Relaxed structures: Sb4Se3Te3

In Sb4Se3Te3, every Sb atom was replaced by Sc, Ga or Bi. Each began in the structure of Sb4Se3Te3, and the atoms and the lattice relaxed within its symmetry.

Bi4Se3Te3 (C2), unstable to distortion according to a learned potential, relaxed in PBEsol (VASP):
{"group": "C2", "cell": {"a": 11.071, "b": 7.716, "c": 7.485, "beta": 106.49}, "sites": [["Bi", "4c", 0.1666, 0.6465, 0.9438], ["Bi", "4c", 0.1754, 0.3403, 0.4503], ["Se", "2a", 0, 0.3941, 0], ["Se", "4c", 0.1677, 0.9652, 0.2122], ["Te", "2b", 0, 0.6181, 0.5], ["Te", "4c", 0.1356, 0.0419, 0.7117]]}

Ga4Se3Te3 (C2), held on the lattice of Sb4Se3Te3, relaxed in PBEsol (VASP):
{"group": "C2", "cell": {"a": 10.584, "b": 7.774, "c": 7.342, "beta": 104.98}, "sites": [["Ga", "4c", 0.1843, 0.5921, 0.0661], ["Ga", "4c", 0.1916, 0.4076, 0.5934], ["Se", "2a", 0, 0.4128, 0], ["Se", "4c", 0.1688, 0.9189, 0.0848], ["Te", "2b", 0, 0.6198, 0.5], ["Te", "4c", 0.1576, 0.0651, 0.5981]]}
